Computed properties of HfPtCo4 (F-43m)

This crystal was modelled from HfPtNi4 (F-43m) by replacing Ni by Co.

The geometry is from PBEsol (VASP, 450 eV cutoff) under symmetry constraints. Single-point runs followed with r2SCAN (GPAW) and SCAN+rVV10 (VASP). Values from the machine-learned potential SevenNet-0 follow a separate relaxation.

Computing times, on virtual CPUs of a shared Intel Xeon server
Method | k-points | One run
PBEsol (VASP) | 10×10×10 | not given
r2SCAN (GPAW) | 10×10×10 | 1.9 min on 8 CPUs
SCAN+rVV10 (VASP) | 10×10×10 | not given
SevenNet-0 | n/a | under 1 s on 1 CPU
PBEsol+DMFT (w2dynamics) | 8×8×8 | not given
One run is the wall time to compute the 6-atom cell from scratch, at fixed geometry with those k-points, plus any analysis of its bands, orbitals and charges, which differs between methods. DMFT's k-points and times are for primitive cells, which can have fewer atoms, and one run covers its bands and all the iterations of its loop.

SCAN+rVV10 is the meta-GGA SCAN with nonlocal correlation for dispersion forces. The density of states is a broadened average over interpolated bands, and can be 20% or more from the value at the Fermi level itself. Bulk HfPtCo4 (HfPtCo4) was computed with parallel spins. At its relaxed geometry under PBEsol, one antiparallel start ends about 115 meV per magnetic atom higher, and no other order was tried.

Property | Method and value
Formation energy (eV/atom) | PBEsol gives −0.367, SevenNet-0 gives −0.401
Spin moment per atom (μB) | PBEsol gives 0.91, r2SCAN gives 1.08, SCAN+rVV10 gives 1.11
Volume per atom (Å³) | PBEsol gives 12.46, SevenNet-0 gives 13.06
Bulk modulus (GPa) | SevenNet-0 gives 205
Density of states within 0.4 eV of E_F (states/eV per atom) | PBEsol gives 1.31, r2SCAN gives 1.08, SCAN+rVV10 gives 1.09

It has no band gap in PBEsol, and the states at the Fermi level are mainly Co d. Dynamical mean-field theory (PBEsol+DMFT in w2dynamics; U = 7.3 eV and J = 0.88 eV on Co d) describes the paramagnet at 600 K. Such results depend on U and J. The paramagnet is a Fermi liquid. It has a mass enhancement of 2.0 and no large unscreened d moment.

At 0 K, SevenNet-0 finds no imaginary vibration in a supercell of 48 atoms.

data_HfPtCo4
_symmetry_space_group_name_H-M 'F-43m'
_symmetry_Int_Tables_number 216
_cell_length_a 6.687
_cell_length_b 6.687
_cell_length_c 6.687
_cell_angle_alpha 90
_cell_angle_beta 90
_cell_angle_gamma 90
loop_
_atom_site_label
_atom_site_fract_x
_atom_site_fract_y
_atom_site_fract_z
Co1 0.1239 0.1239 0.6239
Hf1 0 0 0
Pt1 0.25 0.25 0.25